Relaxed structures: Cu2InGaS4

A uniaxial stress strained Cu2InGaS4 along [110]. Positive strain is tensile. The atoms and the rest of the lattice relaxed, so that the only stress is the imposed one.

Cu2InGaS4 (I-4), -1.5% uniaxial strain along [110], relaxed in HSE06 (our DFT code):
{"group": "C2", "cell": {"a": 7.601, "b": 10.972, "c": 5.413, "beta": 134.56}, "sites": [["Cu", "2a", 0, 0.1325, 0], ["Cu", "2b", 0, 0.8825, 0.5], ["Ga", "2a", 0, 0.6328, 0], ["In", "2b", 0, 0.3824, 0.5], ["S", "4c", 0.2351, 0.7528, 0.9766], ["S", "4c", 0.242, 0.0152, 0.5075]]}

Cu2InGaS4 (I-4), -1.5% uniaxial strain along [110], relaxed in PBEsol (our DFT code):
{"group": "C2", "cell": {"a": 7.488, "b": 10.888, "c": 5.335, "beta": 134.56}, "sites": [["Cu", "2a", 0, 0.615, 0], ["Cu", "2b", 0, 0.8649, 0.5], ["Ga", "2b", 0, 0.3652, 0.5], ["In", "2a", 0, 0.1146, 0], ["S", "4c", 0.2315, 0.748, 0.9967], ["S", "4c", 0.2348, 0.4851, 0.4656]]}

Cu2InGaS4 (I-4), -1.5% uniaxial strain along [110], relaxed in r2SCAN (our DFT code):
{"group": "C2", "cell": {"a": 7.545, "b": 10.942, "c": 5.374, "beta": 134.56}, "sites": [["Cu", "2a", 0, 0.615, 0], ["Cu", "2b", 0, 0.8649, 0.5], ["Ga", "2b", 0, 0.3652, 0.5], ["In", "2a", 0, 0.1147, 0], ["S", "4c", 0.2344, 0.485, 0.4698], ["S", "4c", 0.2361, 0.748, 0.0019]]}

Cu2InGaS4 (I-4), -1.5% uniaxial strain along [110], relaxed in LDA (CP2K):
{"group": "C2", "cell": {"a": 7.435, "b": 10.802, "c": 5.297, "beta": 134.55}, "sites": [["Cu", "2a", 0, 0.615, 0], ["Cu", "2b", 0, 0.8649, 0.5], ["Ga", "2b", 0, 0.3651, 0.5], ["In", "2a", 0, 0.1146, 0], ["S", "4c", 0.2305, 0.748, 0.9957], ["S", "4c", 0.2348, 0.4851, 0.4647]]}

Cu2InGaS4 (I-4), -0.75% uniaxial strain along [110], relaxed in HSE06 (our DFT code):
{"group": "C2", "cell": {"a": 7.659, "b": 10.922, "c": 5.434, "beta": 134.79}, "sites": [["Cu", "2a", 0, 0.1329, 0], ["Cu", "2b", 0, 0.8829, 0.5], ["Ga", "2a", 0, 0.633, 0], ["In", "2b", 0, 0.3828, 0.5], ["S", "4c", 0.2349, 0.7524, 0.9768], ["S", "4c", 0.2422, 0.0148, 0.5076]]}

Cu2InGaS4 (I-4), -0.75% uniaxial strain along [110], relaxed in PBEsol (our DFT code):
{"group": "C2", "cell": {"a": 7.545, "b": 10.837, "c": 5.355, "beta": 134.78}, "sites": [["Cu", "2a", 0, 0.6153, 0], ["Cu", "2b", 0, 0.8653, 0.5], ["Ga", "2b", 0, 0.3654, 0.5], ["In", "2a", 0, 0.1152, 0], ["S", "4c", 0.2315, 0.7475, 0.9968], ["S", "4c", 0.2347, 0.4847, 0.466]]}

Cu2InGaS4 (I-4), -0.75% uniaxial strain along [110], relaxed in r2SCAN (our DFT code):
{"group": "C2", "cell": {"a": 7.602, "b": 10.891, "c": 5.395, "beta": 134.78}, "sites": [["Cu", "2a", 0, 0.6153, 0], ["Cu", "2b", 0, 0.8654, 0.5], ["Ga", "2b", 0, 0.3655, 0.5], ["In", "2a", 0, 0.1152, 0], ["S", "4c", 0.2343, 0.4846, 0.4701], ["S", "4c", 0.2362, 0.7476, 0.002]]}

Cu2InGaS4 (I-4), -0.75% uniaxial strain along [110], relaxed in LDA (CP2K):
{"group": "C2", "cell": {"a": 7.492, "b": 10.751, "c": 5.317, "beta": 134.78}, "sites": [["Cu", "2a", 0, 0.1329, 0], ["Cu", "2b", 0, 0.8829, 0.5], ["Ga", "2a", 0, 0.633, 0], ["In", "2b", 0, 0.3827, 0.5], ["S", "4c", 0.2306, 0.0151, 0.4958], ["S", "4c", 0.2348, 0.7522, 0.9651]]}

Cu2InGaS4 (I-4), +0.75% uniaxial strain along [110], relaxed in HSE06 (our DFT code):
{"group": "C2", "cell": {"a": 7.717, "b": 10.821, "c": 5.477, "beta": 134.78}, "sites": [["Cu", "2a", 0, 0.1337, 0], ["Cu", "2b", 0, 0.8835, 0.5], ["Ga", "2b", 0, 0.3835, 0.5], ["In", "2a", 0, 0.6337, 0], ["S", "4c", 0.2349, 0.2641, 0.4775], ["S", "4c", 0.2429, 0.0018, 0.0084]]}

Cu2InGaS4 (I-4), +0.75% uniaxial strain along [110], relaxed in PBEsol (our DFT code):
{"group": "C2", "cell": {"a": 7.603, "b": 10.733, "c": 5.396, "beta": 134.78}, "sites": [["Cu", "2a", 0, 0.1161, 0], ["Cu", "2b", 0, 0.3661, 0.5], ["Ga", "2a", 0, 0.616, 0], ["In", "2b", 0, 0.8663, 0.5], ["S", "4c", 0.2319, 0.2339, 0.4973], ["S", "4c", 0.2347, 0.4968, 0.9664]]}

Cu2InGaS4 (I-4), +0.75% uniaxial strain along [110], relaxed in r2SCAN (our DFT code):
{"group": "C2", "cell": {"a": 7.66, "b": 10.788, "c": 5.436, "beta": 134.78}, "sites": [["Cu", "2a", 0, 0.116, 0], ["Cu", "2b", 0, 0.3661, 0.5], ["Ga", "2a", 0, 0.616, 0], ["In", "2b", 0, 0.8663, 0.5], ["S", "4c", 0.2342, 0.4968, 0.9706], ["S", "4c", 0.2367, 0.2339, 0.5026]]}

Cu2InGaS4 (I-4), +0.75% uniaxial strain along [110], relaxed in LDA (CP2K):
{"group": "C2", "cell": {"a": 7.548, "b": 10.648, "c": 5.357, "beta": 134.78}, "sites": [["Cu", "2a", 0, 0.1161, 0], ["Cu", "2b", 0, 0.3661, 0.5], ["Ga", "2a", 0, 0.616, 0], ["In", "2b", 0, 0.8663, 0.5], ["S", "4c", 0.231, 0.2339, 0.4962], ["S", "4c", 0.2347, 0.4968, 0.9654]]}

Cu2InGaS4 (I-4), +1.5% uniaxial strain along [110], relaxed in HSE06 (our DFT code):
{"group": "C2", "cell": {"a": 7.719, "b": 10.77, "c": 5.497, "beta": 134.57}, "sites": [["Cu", "2a", 0, 0.134, 0], ["Cu", "2b", 0, 0.8837, 0.5], ["Ga", "2b", 0, 0.3838, 0.5], ["In", "2a", 0, 0.6342, 0], ["S", "4c", 0.235, 0.2638, 0.4779], ["S", "4c", 0.2434, 0.0015, 0.0091]]}

Cu2InGaS4 (I-4), +1.5% uniaxial strain along [110], relaxed in PBEsol (our DFT code):
{"group": "C2", "cell": {"a": 7.604, "b": 10.68, "c": 5.416, "beta": 134.57}, "sites": [["Cu", "2a", 0, 0.1163, 0], ["Cu", "2b", 0, 0.3665, 0.5], ["Ga", "2a", 0, 0.6163, 0], ["In", "2b", 0, 0.8668, 0.5], ["S", "4c", 0.2323, 0.2336, 0.4977], ["S", "4c", 0.2347, 0.4964, 0.9664]]}

Cu2InGaS4 (I-4), +1.5% uniaxial strain along [110], relaxed in r2SCAN (our DFT code):
{"group": "C2", "cell": {"a": 7.662, "b": 10.736, "c": 5.456, "beta": 134.57}, "sites": [["Cu", "2a", 0, 0.134, 0], ["Cu", "2b", 0, 0.8838, 0.5], ["Ga", "2b", 0, 0.3838, 0.5], ["In", "2a", 0, 0.6343, 0], ["S", "4c", 0.2342, 0.264, 0.4707], ["S", "4c", 0.2371, 0.0011, 0.0032]]}

Cu2InGaS4 (I-4), +1.5% uniaxial strain along [110], relaxed in LDA (CP2K):
{"group": "C2", "cell": {"a": 7.549, "b": 10.596, "c": 5.377, "beta": 134.56}, "sites": [["Cu", "2a", 0, 0.134, 0], ["Cu", "2b", 0, 0.8839, 0.5], ["Ga", "2b", 0, 0.3839, 0.5], ["In", "2a", 0, 0.6344, 0], ["S", "4c", 0.2313, 0.0011, 0.9966], ["S", "4c", 0.2347, 0.2639, 0.4654]]}

Cu2InGaS4 (I-4), +1.5% uniaxial strain along [110], other dimensions held, relaxed in HSE06 (our DFT code):
{"group": "C2", "cell": {"a": 7.716, "b": 10.874, "c": 5.497, "beta": 134.57}, "sites": [["Cu", "2a", 0, 0.1338, 0], ["Cu", "2b", 0, 0.3835, 0.5], ["Ga", "2a", 0, 0.6337, 0], ["In", "2b", 0, 0.8834, 0.5], ["S", "4c", 0.2343, 0.5161, 0.4905], ["S", "4c", 0.2434, 0.2538, 0.9784]]}

Cu2InGaS4 (I-4), +1.5% uniaxial strain along [110], other dimensions held, relaxed in PBEsol (our DFT code):
{"group": "C2", "cell": {"a": 7.602, "b": 10.785, "c": 5.416, "beta": 134.57}, "sites": [["Cu", "2a", 0, 0.1337, 0], ["Cu", "2b", 0, 0.3835, 0.5], ["Ga", "2a", 0, 0.6337, 0], ["In", "2b", 0, 0.8832, 0.5], ["S", "4c", 0.2319, 0.2536, 0.9667], ["S", "4c", 0.2347, 0.5164, 0.5022]]}

Cu2InGaS4 (I-4), +1.5% uniaxial strain along [110], other dimensions held, relaxed in r2SCAN (our DFT code):
{"group": "C2", "cell": {"a": 7.66, "b": 10.841, "c": 5.457, "beta": 134.57}, "sites": [["Cu", "2a", 0, 0.1338, 0], ["Cu", "2b", 0, 0.3835, 0.5], ["Ga", "2a", 0, 0.6337, 0], ["In", "2b", 0, 0.8833, 0.5], ["S", "4c", 0.234, 0.5164, 0.4966], ["S", "4c", 0.2368, 0.2535, 0.9711]]}

Cu2InGaS4 (I-4), +1.5% uniaxial strain along [110], other dimensions held, relaxed in LDA (CP2K):
{"group": "C2", "cell": {"a": 7.548, "b": 10.7, "c": 5.378, "beta": 134.57}, "sites": [["Cu", "2a", 0, 0.1337, 0], ["Cu", "2b", 0, 0.3836, 0.5], ["Ga", "2a", 0, 0.6337, 0], ["In", "2b", 0, 0.8832, 0.5], ["S", "4c", 0.2309, 0.2536, 0.9656], ["S", "4c", 0.2348, 0.5164, 0.5034]]}
